Orthorhombic Cd4Zn4Se7Te from first principles

The starting structure is that of CdZnSe2 (P-4m2), with 1/8 of the Se replaced by Te in one ordered arrangement.

How was it computed?
The geometry is from HSE06 (VASP, 450 eV cutoff) under symmetry constraints. Single-point runs followed with G0W0@HSE06 (VASP).

Computing times, on virtual CPUs of a shared AMD EPYC server
Method | k-points | One run
HSE06 (VASP) | 3×2×1 | 5 min on 8 CPUs
r2SCAN (VASP) | 6×3×2 | 4.7 min on 8 CPUs
MS0 (VASP) | 6×3×2 | 5.1 min on 6 CPUs
mBJ (VASP) | 6×3×2 | 8.6 min on 2 CPUs
N12-SX (VASP) | 3×2×1 | 2.3 min on 12 CPUs
G0W0@HSE06 (VASP) | 2×1×1 | 17 min on 16 CPUs
evGW@r2SCAN (VASP) | 2×1×1 | 18 min on 16 CPUs
One run is the wall time to compute the 16-atom cell from scratch, at fixed geometry with those k-points, plus any analysis of its bands, orbitals and charges, which differs between methods. Semilocal runs correct the energies, forces and stresses of HSE06 (VASP) for a coarse k-mesh, and a single run's time leaves them out.

The G0W0@HSE06 gap is rough, as its basis and k-mesh aren't fully converged. Spin-orbit coupling is left out of the properties listed below, though the crystal holds Te. The HSE06 k-mesh is coarse, which can put its gap about 0.1 eV off.

Where are the atoms?
data_Cd4Zn4Se7Te
_symmetry_space_group_name_H-M 'Pmm2'
_symmetry_Int_Tables_number 25
_cell_length_a 4.217
_cell_length_b 8.406
_cell_length_c 12.026
_cell_angle_alpha 90
_cell_angle_beta 90
_cell_angle_gamma 90
loop_
_atom_site_label
_atom_site_fract_x
_atom_site_fract_y
_atom_site_fract_z
Zn1 0.5 0 0.2499
Zn2 0.5 0 0.7542
Zn3 0.5 0.5 0.2367
Zn4 0.5 0.5 0.751
Se1 0 0 0.3629
Se2 0.5 0.246 0.131
Se3 0 0 0.864
Se4 0.5 0.247 0.6407
Se5 0 0.5 0.8632
Cd1 0 0.2492 0.9976
Cd2 0 0.2391 0.5072
Te1 0 0.5 0.3652

What is known of its stability?
At 0 K, the machine-learned potential PET-OMat-S finds no imaginary vibration in a supercell of 32 atoms.

What does the calculation predict?
Band gap (eV): HSE06 gives 1.60, G0W0@HSE06 gives 1.79
Formation energy (eV/atom): HSE06 gives −0.764
Volume per atom (Å³): HSE06 gives 26.64

In HSE06 the gap is direct; the valence edge is mainly Te p and Se p; the conduction edge is mainly Se s, Zn s and Cd s. evGW@r2SCAN tends to overestimate gaps. The self-consistent evGW@r2SCAN in the program VASP gives a band gap of 1.66 eV. PBEsol in the program VASP disagrees on the band gap, giving 0.56 eV. Local-orbital PBEsol+D3 in the program SIESTA disagrees on the band gap, giving 0.65 eV.